Relaxed structures: Nb3B4

In Nb3B4, one Nb atom in 15 (7-fold site) was replaced by Cd or In. All runs used one cell of 35 atoms, in which the atoms and the lattice relaxed.

Cd substituting for Nb (7-fold site) in Nb3B4 (C2/m), 1 in 15, relaxed in r2SCAN:
35
Lattice="6.2621 -3.329 0 3.1293 6.6547 0 -4.6957 -1.6629 7.0791" pbc="T T T"
Nb 6.258 -3.324 0.004
Nb 6.266 -0.006 0.004
B 4.69 -1.661 0.909
B 4.697 1.638 0.889
B 1.572 1.66 0.909
B 7.826 1.662 0.904
B 4.693 5.015 0.889
B 3.134 -1.619 1.818
B 3.127 1.617 1.818
B 6.274 1.619 1.829
B 3.117 5.035 1.829
B 0 1.664 1.863
Nb 4.675 -3.324 2.617
Nb 1.561 0.011 2.62
Nb 4.701 -0.012 2.62
Nb 1.587 3.323 2.617
Cd 4.695 3.327 2.743
Nb 3.144 -1.652 4.489
Nb -0.003 -1.647 4.474
Nb 0 1.664 4.468
Nb 3.118 1.651 4.489
Nb 0.002 4.975 4.474
B -1.56 -0.006 5.2
B 1.57 0.007 5.201
B 4.691 -0.009 5.201
B 1.56 3.334 5.2
B 1.566 -3.328 5.312
B 0 -3.323 6.172
B -3.13 -0.004 6.172
B 0.002 -0.003 6.159
B 3.131 -0.001 6.165
B -0.003 3.331 6.159
Nb -1.565 -1.664 7.061
Nb -1.556 1.661 7.073
Nb 1.555 1.666 7.073

Cd substituting for Nb (7-fold site) in Nb3B4 (C2/m), 1 in 15, relaxed in PBEsol:
35
Lattice="6.2376 -3.3032 0 3.1175 6.6039 0 -4.6775 -1.6503 7.0434" pbc="T T T"
Nb 6.234 -3.299 0.003
Nb 6.241 -0.005 0.003
B 4.672 -1.65 0.906
B 1.565 1.649 0.906
B 4.68 1.624 0.886
B 7.796 1.65 0.902
B 4.675 4.979 0.886
B 3.122 -1.606 1.816
B 3.115 1.605 1.816
B 6.25 1.606 1.827
B 3.104 4.997 1.827
B 0 1.651 1.857
Nb 4.658 -3.299 2.608
Nb 1.555 0.012 2.61
Nb 4.682 -0.013 2.61
Nb 1.579 3.298 2.608
Cd 4.677 3.301 2.718
Nb -0.003 -1.636 4.449
Nb 0 1.651 4.443
Nb 0.002 4.938 4.449
Nb 3.131 -1.641 4.463
Nb 3.107 1.64 4.463
B -1.555 -0.006 5.169
B 1.564 0.006 5.17
B 4.673 -0.007 5.17
B 1.555 3.308 5.169
B 1.56 -3.302 5.28
B -0.001 -3.298 6.14
B -3.117 -0.004 6.14
B 0.002 -0.002 6.127
B 3.119 -0.001 6.133
B -0.003 3.304 6.127
Nb -1.559 -1.651 7.028
Nb -1.551 1.649 7.038
Nb 1.55 1.654 7.038

Cd substituting for Nb (7-fold site) in Nb3B4 (C2/m), 1 in 15, relaxed in HSE06:
35
Lattice="6.2463 -3.3108 0 3.1209 6.6174 0 -4.6836 -1.6533 7.0456" pbc="T T T"
Nb 6.243 -3.306 0.004
Nb 6.249 -0.007 0.004
B 4.678 -1.652 0.905
B 4.685 1.628 0.884
B 1.567 1.651 0.905
B 7.806 1.652 0.901
B 4.682 4.988 0.884
B 3.128 -1.608 1.815
B 3.117 1.606 1.815
B 6.259 1.608 1.826
B 3.107 5.008 1.826
B 0 1.655 1.86
Nb 4.663 -3.306 2.606
Nb 1.556 0.01 2.61
Nb 4.689 -0.012 2.61
Nb 1.583 3.304 2.606
Cd 4.683 3.308 2.722
Nb 0 1.655 4.448
Nb -0.003 -1.639 4.452
Nb 3.137 -1.643 4.468
Nb 3.108 1.642 4.468
Nb 0.002 4.948 4.452
B -1.556 -0.006 5.169
B 1.566 0.008 5.17
B 4.679 -0.009 5.17
B 1.555 3.315 5.169
B 1.562 -3.31 5.284
B 0.001 -3.304 6.143
B -3.122 -0.004 6.143
B 0.002 -0.003 6.129
B 3.123 -0.001 6.135
B -0.003 3.312 6.129
Nb -1.561 -1.654 7.028
Nb -1.553 1.653 7.04
Nb 1.552 1.656 7.04

In substituting for Nb (7-fold site) in Nb3B4 (C2/m), 1 in 15, relaxed in r2SCAN:
35
Lattice="6.2595 -3.3293 0 3.129 6.6571 0 -4.6943 -1.6639 7.0875" pbc="T T T"
B 4.688 -1.662 0.908
B 4.698 1.634 0.885
B 1.571 1.662 0.908
B 7.824 1.664 0.906
B 4.691 5.023 0.885
B 3.13 -1.613 1.816
B 3.129 1.613 1.816
B 6.272 1.616 1.828
B 3.117 5.041 1.828
B 0 1.664 1.862
Nb 4.667 -3.323 2.618
Nb 1.558 0.013 2.624
Nb 4.702 -0.014 2.624
Nb 1.592 3.322 2.618
In 4.694 3.328 2.758
Nb 3.144 -1.655 4.497
Nb -0.002 -1.648 4.48
Nb 0 1.664 4.476
Nb 3.115 1.655 4.497
Nb 0.002 4.977 4.48
B -1.558 -0.008 5.206
B 1.571 0.008 5.208
B 4.689 -0.009 5.208
B 1.558 3.337 5.206
B 1.565 -3.329 5.328
B -0.003 -3.324 6.179
B -3.126 -0.005 6.179
B 0.004 -0.002 6.167
B 3.13 0 6.175
B -0.004 3.33 6.167
Nb 1.561 -4.989 7.087
Nb -1.565 -1.664 7.07
Nb 1.569 -1.668 7.087
Nb -1.555 1.66 7.086
Nb 1.555 1.668 7.086

In substituting for Nb (7-fold site) in Nb3B4 (C2/m), 1 in 15, relaxed in PBEsol:
35
Lattice="6.2356 -3.3044 0 3.1172 6.6077 0 -4.6764 -1.6516 7.0531" pbc="T T T"
B 4.67 -1.651 0.905
B 4.68 1.62 0.881
B 1.565 1.65 0.905
B 7.794 1.651 0.903
B 4.673 4.987 0.881
B 3.12 -1.6 1.813
B 3.116 1.6 1.813
B 6.249 1.602 1.825
B 3.104 5.005 1.825
B 0 1.652 1.856
Nb 4.651 -3.298 2.609
Nb 1.552 0.014 2.613
Nb 4.684 -0.014 2.613
Nb 1.584 3.298 2.609
In 4.676 3.304 2.742
Nb -0.003 -1.636 4.456
Nb 3.132 -1.644 4.472
Nb 3.104 1.643 4.472
Nb 0 1.652 4.452
Nb 0.002 4.94 4.456
B -1.553 -0.007 5.177
B 1.564 0.007 5.177
B 4.671 -0.007 5.177
B 1.553 3.311 5.177
B 1.559 -3.304 5.298
B -0.005 -3.299 6.148
B -3.113 -0.005 6.148
B 0.003 -0.001 6.135
B 3.118 0 6.144
B -0.004 3.305 6.135
Nb -1.559 -1.652 7.037
Nb 1.555 -4.953 7.052
Nb 1.563 -1.655 7.052
Nb -1.55 1.648 7.051
Nb 1.549 1.656 7.051

In substituting for Nb (7-fold site) in Nb3B4 (C2/m), 1 in 15, relaxed in HSE06:
35
Lattice="6.2445 -3.3102 0 3.1214 6.6187 0 -4.683 -1.6542 7.0526" pbc="T T T"
B 4.676 -1.652 0.904
B 4.686 1.624 0.88
B 1.568 1.651 0.904
B 7.805 1.654 0.902
B 4.679 4.994 0.88
B 3.124 -1.602 1.813
B 3.12 1.601 1.813
B 6.257 1.605 1.824
B 3.108 5.013 1.824
B 0 1.655 1.859
Nb 4.655 -3.304 2.606
Nb 1.553 0.013 2.614
Nb 4.691 -0.013 2.614
Nb 1.589 3.303 2.606
In 4.683 3.309 2.741
Nb -0.002 -1.639 4.458
Nb 3.138 -1.646 4.474
Nb 3.106 1.646 4.474
Nb 0 1.655 4.455
Nb 0.002 4.948 4.458
B -1.553 -0.008 5.175
B 1.567 0.008 5.175
B 4.677 -0.009 5.175
B 1.553 3.318 5.175
B 1.561 -3.31 5.296
B -0.003 -3.304 6.148
B -3.118 -0.005 6.148
B 0.004 -0.002 6.136
B 3.122 0 6.144
B -0.004 3.311 6.136
Nb -1.561 -1.655 7.035
Nb 1.558 -4.961 7.051
Nb 1.565 -1.658 7.051
Nb -1.552 1.651 7.051
Nb 1.552 1.658 7.051
